Relaxed structures from a DFT study of interstitial H in ZnO (P63mc)

They can include metastable forms, forms that only their symmetry keeps from distorting, and reference structures, such as a clean host or a free molecule. Many lattices were held, and may come from another functional.

A supercell with the defect (1 H, 36 O and 36 Zn atoms, charge +1), relaxed in r2SCAN:
73
Lattice="9.7223 0 0 4.8612 8.4198 0 0 0 10.4402" pbc="T T T"
Zn 3.248 1.878 0.008
Zn 6.483 1.878 0.009
Zn 8.102 4.68 0.009
Zn 11.352 4.68 0.009
Zn 6.484 7.482 0.008
Zn 9.726 7.487 0.001
Zn 12.969 7.482 0.009
H 9.716 1.876 1.255
O 3.228 1.868 1.988
O 6.489 1.868 1.988
O 4.858 4.676 1.971
O 8.106 4.668 1.988
O 11.333 4.668 1.988
O 6.476 7.492 1.987
O 9.72 7.483 1.978
O 12.964 7.492 1.988
O 9.718 1.87 2.223
Zn 4.857 0.931 2.599
Zn 3.245 3.744 2.605
Zn 6.47 3.744 2.606
Zn 4.858 6.537 2.605
Zn 8.101 6.548 2.599
Zn 11.336 6.548 2.6
Zn 1.714 0.876 2.715
Zn 7.998 0.875 2.718
Zn 9.718 3.854 2.718
O 4.864 0.931 4.577
O 3.249 3.748 4.58
O 6.479 3.747 4.58
O 4.864 6.545 4.58
O 8.11 6.554 4.577
O 11.34 6.554 4.577
O 1.618 0.94 4.672
O 8.109 0.94 4.674
O 9.725 3.739 4.674
Zn 3.273 1.892 5.217
Zn 6.456 1.892 5.218
Zn 4.865 4.681 5.224
Zn 8.076 4.697 5.218
Zn 11.376 4.697 5.218
Zn 6.485 7.453 5.217
Zn 9.726 7.487 5.223
Zn 12.967 7.453 5.218
Zn 9.726 1.873 5.305
O 3.27 1.889 7.192
O 6.448 1.888 7.193
O 4.859 4.677 7.2
O 8.068 4.693 7.193
O 11.373 4.693 7.193
O 6.479 7.446 7.192
O 12.962 7.446 7.193
O 9.72 7.483 7.206
O 9.72 1.869 7.349
Zn 1.719 0.875 7.74
Zn 7.998 0.875 7.741
Zn 9.72 3.856 7.743
Zn 3.251 3.747 7.845
Zn 6.466 3.747 7.845
Zn 4.858 6.533 7.845
Zn 4.858 0.927 7.85
Zn 8.105 6.549 7.85
Zn 11.334 6.549 7.851
Zn 9.727 1.871 9.63
O 1.655 0.92 9.77
O 4.865 0.939 9.824
O 8.075 0.92 9.771
O 3.24 3.742 9.82
O 6.49 3.742 9.82
O 9.726 3.777 9.773
O 8.104 6.549 9.824
O 11.348 6.549 9.825
O 4.864 6.556 9.82
Zn 4.866 4.68 10.435

A supercell with the defect (1 H, 96 O and 96 Zn atoms, charge +1), relaxed in r2SCAN:
193
Lattice="12.9631 0 0 6.4815 11.2264 0 0 0 15.6603" pbc="T T T"
Zn 3.249 1.876 0
Zn 9.717 1.877 0
Zn 11.336 4.682 0
Zn 14.592 4.682 0
Zn 6.482 7.483 -0.001
Zn 12.964 7.486 0.001
Zn 16.206 7.484 -0.001
Zn 8.102 10.283 0
Zn 11.345 10.29 0.001
Zn 14.583 10.291 0.001
Zn 17.826 10.283 0
H 12.962 1.874 1.232
O 3.236 1.872 1.979
O 6.481 1.874 1.978
O 9.726 1.872 1.979
O 4.856 4.674 1.979
O 8.106 4.675 1.979
O 11.343 4.674 1.979
O 14.582 4.673 1.979
O 6.481 7.489 1.979
O 9.718 7.482 1.978
O 12.963 7.48 1.982
O 16.207 7.482 1.978
O 8.098 10.293 1.98
O 11.339 10.292 1.982
O 14.587 10.293 1.982
O 17.827 10.294 1.98
O 12.963 1.872 2.2
Zn 4.871 0.936 2.611
Zn 8.091 0.936 2.611
Zn 3.244 3.744 2.624
Zn 6.481 3.745 2.607
Zn 9.717 3.744 2.624
Zn 4.864 6.546 2.607
Zn 8.098 6.546 2.607
Zn 11.336 6.557 2.611
Zn 14.589 6.557 2.611
Zn 6.481 9.35 2.624
Zn 9.726 9.345 2.612
Zn 16.199 9.345 2.612
Zn 12.963 9.355 2.606
Zn 1.725 0.875 2.698
Zn 11.237 0.875 2.699
Zn 12.963 3.864 2.699
O 1.622 0.936 4.643
O 4.856 0.939 4.59
O 8.108 0.939 4.59
O 11.343 0.936 4.643
O 3.236 3.74 4.601
O 6.482 3.742 4.585
O 9.728 3.74 4.601
O 12.964 3.744 4.643
O 4.862 6.549 4.585
O 8.103 6.55 4.585
O 11.343 6.543 4.59
O 14.584 6.543 4.59
O 6.482 9.362 4.601
O 9.718 9.359 4.591
O 12.964 9.356 4.584
O 16.21 9.359 4.59
Zn 6.483 1.873 5.216
Zn 4.866 4.68 5.216
Zn 8.099 4.681 5.216
Zn 6.482 7.481 5.216
Zn 9.722 7.484 5.216
Zn 12.964 7.487 5.216
Zn 16.206 7.484 5.216
Zn 11.345 10.291 5.215
Zn 14.583 10.291 5.215
Zn 3.254 1.877 5.255
Zn 9.711 1.878 5.255
Zn 12.964 1.872 5.275
Zn 11.332 4.686 5.255
Zn 14.596 4.686 5.255
Zn 8.104 10.279 5.256
Zn 17.824 10.279 5.256
O 3.238 1.868 7.23
O 6.481 1.872 7.194
O 9.725 1.868 7.23
O 12.963 1.871 7.25
O 4.863 4.679 7.194
O 8.099 4.679 7.194
O 11.346 4.677 7.231
O 14.579 4.677 7.23
O 6.481 7.481 7.194
O 9.72 7.483 7.194
O 12.962 7.487 7.194
O 16.204 7.483 7.194
O 8.103 10.295 7.231
O 11.345 10.289 7.194
O 14.581 10.29 7.194
O 17.823 10.295 7.231
Zn 4.87 0.928 7.827
Zn 8.092 0.929 7.827
Zn 3.25 3.747 7.829
Zn 6.481 3.742 7.826
Zn 9.711 3.748 7.829
Zn 4.86 6.548 7.825
Zn 8.101 6.548 7.825
Zn 11.343 6.56 7.827
Zn 14.581 6.56 7.827
Zn 6.481 9.343 7.829
Zn 9.732 9.35 7.827
Zn 12.963 9.355 7.828
Zn 16.193 9.35 7.827
Zn 1.621 0.935 7.87
Zn 11.341 0.935 7.87
Zn 12.962 3.743 7.87
O 4.87 0.929 9.806
O 8.094 0.929 9.806
O 3.252 3.749 9.807
O 6.482 3.741 9.806
O 9.712 3.749 9.807
O 4.861 6.55 9.806
O 8.104 6.55 9.806
O 11.345 6.56 9.806
O 14.582 6.56 9.806
O 6.482 9.343 9.807
O 9.734 9.352 9.806
O 12.964 9.356 9.809
O 16.194 9.352 9.806
O 1.615 0.94 9.864
O 11.35 0.94 9.864
O 12.964 3.735 9.864
Zn 3.267 1.881 10.413
Zn 6.483 1.874 10.436
Zn 9.699 1.882 10.414
Zn 4.871 4.684 10.439
Zn 8.094 4.684 10.439
Zn 11.323 4.695 10.413
Zn 14.605 4.694 10.413
Zn 6.482 7.474 10.439
Zn 9.721 7.483 10.436
Zn 12.964 7.489 10.441
Zn 16.207 7.483 10.436
Zn 8.107 10.265 10.413
Zn 11.348 10.289 10.44
Zn 14.581 10.289 10.441
Zn 17.822 10.265 10.413
Zn 12.964 1.871 10.491
O 3.278 1.888 12.4
O 6.481 1.877 12.417
O 9.684 1.889 12.4
O 4.868 4.681 12.419
O 8.094 4.681 12.419
O 11.307 4.702 12.4
O 14.617 4.701 12.4
O 6.481 7.475 12.419
O 9.716 7.48 12.417
O 12.962 7.483 12.424
O 16.209 7.48 12.417
O 8.105 10.248 12.4
O 17.821 10.248 12.4
O 11.342 10.29 12.424
O 14.584 10.291 12.424
O 12.962 1.87 12.555
Zn 1.727 0.872 12.94
Zn 11.233 0.872 12.941
Zn 12.962 3.866 12.94
Zn 3.256 3.751 13.048
Zn 9.705 3.751 13.048
Zn 6.481 9.335 13.049
Zn 4.881 0.931 13.053
Zn 8.08 0.931 13.054
Zn 6.481 3.744 13.051
Zn 4.863 6.546 13.051
Zn 8.099 6.546 13.051
Zn 11.334 6.568 13.053
Zn 14.59 6.568 13.054
Zn 9.735 9.338 13.053
Zn 16.19 9.338 13.054
Zn 12.963 9.355 13.051
Zn 12.964 1.871 14.822
O 1.652 0.918 14.977
O 4.861 0.936 15.033
O 8.104 0.936 15.033
O 11.312 0.918 14.978
O 3.237 3.74 15.028
O 6.482 3.742 15.032
O 9.728 3.74 15.029
O 12.963 3.778 14.978
O 4.862 6.549 15.032
O 8.102 6.549 15.032
O 11.344 6.549 15.033
O 14.583 6.548 15.033
O 6.482 9.361 15.029
O 9.723 9.357 15.033
O 12.964 9.356 15.033
O 16.205 9.357 15.034
Zn 6.482 1.873 15.659
Zn 4.863 4.679 15.658
Zn 8.102 4.679 15.659
Zn 9.721 7.484 15.659

A supercell with the defect (1 H, 36 O and 36 Zn atoms, charge +1), relaxed in HSE06 with r2SCAN's correction to the forces for the k-mesh:
73
Lattice="9.7644 0 0 4.8822 8.4562 0 0 0 10.4873" pbc="T T T"
Zn 3.26 1.885 0.006
Zn 6.512 1.885 0.007
Zn 8.137 4.698 0.006
Zn 11.399 4.699 0.007
Zn 6.511 7.516 0.006
Zn 9.768 7.519 0.002
Zn 13.025 7.516 0.007
H 9.757 1.881 1.28
O 3.241 1.875 1.998
O 6.518 1.875 1.998
O 4.88 4.697 1.983
O 8.143 4.688 1.998
O 11.381 4.688 1.998
O 6.504 7.526 1.997
O 9.762 7.515 1.989
O 13.019 7.525 1.998
O 9.76 1.877 2.243
Zn 4.878 0.935 2.611
Zn 3.259 3.761 2.617
Zn 6.499 3.76 2.618
Zn 4.879 6.567 2.618
Zn 8.137 6.576 2.61
Zn 11.386 6.576 2.611
Zn 1.724 0.879 2.729
Zn 8.031 0.878 2.732
Zn 9.761 3.873 2.731
O 4.884 0.936 4.598
O 3.262 3.763 4.602
O 6.507 3.763 4.603
O 4.884 6.573 4.602
O 8.144 6.581 4.598
O 11.389 6.581 4.599
O 1.626 0.943 4.694
O 8.141 0.943 4.695
O 9.767 3.756 4.695
Zn 3.287 1.899 5.241
Zn 6.482 1.899 5.243
Zn 4.885 4.7 5.247
Zn 8.11 4.717 5.242
Zn 11.425 4.717 5.242
Zn 6.512 7.484 5.242
Zn 9.767 7.519 5.247
Zn 13.022 7.484 5.243
Zn 9.767 1.881 5.319
O 3.285 1.896 7.225
O 6.478 1.896 7.226
O 4.881 4.698 7.235
O 8.106 4.714 7.226
O 11.421 4.715 7.226
O 6.509 7.48 7.225
O 9.763 7.516 7.24
O 13.018 7.481 7.226
O 9.764 1.878 7.38
Zn 1.728 0.879 7.772
Zn 8.033 0.879 7.774
Zn 9.763 3.874 7.774
Zn 4.88 0.932 7.886
Zn 3.265 3.764 7.879
Zn 6.496 3.764 7.879
Zn 4.88 6.562 7.88
Zn 8.14 6.578 7.886
Zn 11.385 6.578 7.886
Zn 9.77 1.88 9.655
O 1.659 0.925 9.809
O 8.113 0.926 9.811
O 9.767 3.79 9.811
O 4.885 0.944 9.87
O 3.253 3.758 9.865
O 6.517 3.758 9.865
O 4.885 6.584 9.865
O 8.138 6.577 9.87
O 11.396 6.578 9.87
Zn 4.885 4.7 10.483

A supercell with the defect (1 H, 36 O and 36 Zn atoms, charge +1), relaxed in PBEsol with r2SCAN's correction to the forces for the k-mesh:
73
Lattice="9.708 0 0 4.854 8.4074 0 0 0 10.449" pbc="T T T"
Zn 3.244 1.876 0.011
Zn 6.472 1.876 0.011
Zn 8.088 4.675 0.011
Zn 11.336 4.675 0.011
Zn 6.474 7.471 0.011
Zn 9.712 7.476 0.005
Zn 12.95 7.471 0.011
H 9.708 1.868 1.24
O 3.223 1.864 1.988
O 6.479 1.864 1.988
O 4.851 4.668 1.973
O 8.093 4.661 1.988
O 11.317 4.661 1.988
O 6.465 7.48 1.988
O 9.705 7.471 1.979
O 12.944 7.48 1.988
O 9.705 1.866 2.222
Zn 4.85 0.928 2.605
Zn 3.24 3.738 2.611
Zn 6.46 3.738 2.611
Zn 4.85 6.527 2.611
Zn 8.089 6.537 2.605
Zn 11.319 6.537 2.605
Zn 1.71 0.875 2.72
Zn 7.99 0.875 2.72
Zn 9.704 3.844 2.72
O 4.857 0.93 4.58
O 3.244 3.742 4.584
O 6.47 3.742 4.584
O 4.857 6.536 4.584
O 8.099 6.545 4.58
O 11.323 6.545 4.58
O 1.617 0.939 4.674
O 8.097 0.939 4.674
O 9.711 3.734 4.674
Zn 3.269 1.888 5.224
Zn 6.447 1.888 5.224
Zn 4.858 4.674 5.232
Zn 8.065 4.69 5.224
Zn 11.359 4.69 5.224
Zn 6.476 7.443 5.224
Zn 12.948 7.443 5.224
Zn 9.712 7.476 5.231
Zn 9.712 1.872 5.307
O 3.265 1.885 7.197
O 6.437 1.885 7.197
O 4.851 4.668 7.206
O 8.054 4.686 7.197
O 11.356 4.686 7.197
O 6.468 7.434 7.197
O 12.942 7.434 7.197
O 9.705 7.471 7.211
O 9.705 1.866 7.346
Zn 1.715 0.873 7.748
Zn 7.985 0.873 7.748
Zn 9.704 3.85 7.748
Zn 4.85 0.924 7.86
Zn 3.244 3.74 7.854
Zn 6.456 3.74 7.854
Zn 4.85 6.522 7.854
Zn 8.092 6.539 7.86
Zn 11.316 6.539 7.86
Zn 9.712 1.872 9.635
O 1.653 0.918 9.778
O 4.857 0.938 9.831
O 8.061 0.918 9.778
O 3.235 3.737 9.828
O 6.479 3.737 9.828
O 9.711 3.776 9.778
O 4.857 6.546 9.828
O 8.092 6.541 9.831
O 11.33 6.541 9.831
Zn 4.858 4.674 10.447
